Orthorhombic Ba2Al2GeSi from first principles

This crystal was derived from Sr2Al2GeSi (Pmm2; itself made from SrAlGe by substitution) by replacing Sr by Ba.

How was it computed?
We optimised the atoms and lattice with plane-wave PBE in ABINIT, keeping the symmetry. For comparison we relaxed it with the machine-learned potential PET-MAD-S 1.6, r2SCAN+rVV10 (VASP) and LDA (VASP).

Computing times, on virtual CPUs of a shared server
Method | k-points | One run
PBE (ABINIT) | 9×8×5 | 3.1 min on 6 CPUs
LDA (VASP) | 9×8×5 | not given
r2SCAN+rVV10 (VASP) | 9×8×5 | not given
PET-MAD-S 1.6 | n/a | under 1 s on 1 CPU
One run is the wall time to compute the 6-atom cell from scratch, at fixed geometry with those k-points, plus any analysis of its bands, orbitals and charges, which differs between methods.

The density of states is a broadened average over interpolated bands, and can be 20% or more from the value at the Fermi level itself.

What does the calculation predict?
Property | PBE | PET-MAD-S 1.6 | r2SCAN+rVV10 | LDA
Formation energy (eV/atom) | −0.432 | −0.535 | −0.514 | −0.476
Volume per atom (Å³) | 28.36 | 27.98 | 28.05 | 26.67
Bulk modulus (GPa) | n/a | 54 | n/a | n/a
Density of states at E_F (states/eV per atom) | 0.55 | n/a | 0.48 | 0.60
Highest phonon at Γ (cm⁻¹) | n/a | 409 | n/a | n/a

It has no band gap in PBE, and the states at the Fermi level are mainly Ba d and Al p.

What is known of its stability?
At 0 K, local-orbital PBE+D3 in the program CP2K finds no imaginary vibration at the zone centre.

Where are the atoms?
The crystal is orthorhombic (Pmm2). Its primitive cell in POSCAR format:
Ba2Al2GeSi
1.0
4.3524 0 0
0 5.1872 0
0 0 7.5378
Al Si Ge Ba
2 1 1 2
Direct
0 0.5 0.3298
0.5 0.5 0.8369
0.5 0.5 0.1671
0 0.5 0.6664
0 0 0.0011
0.5 0 0.4987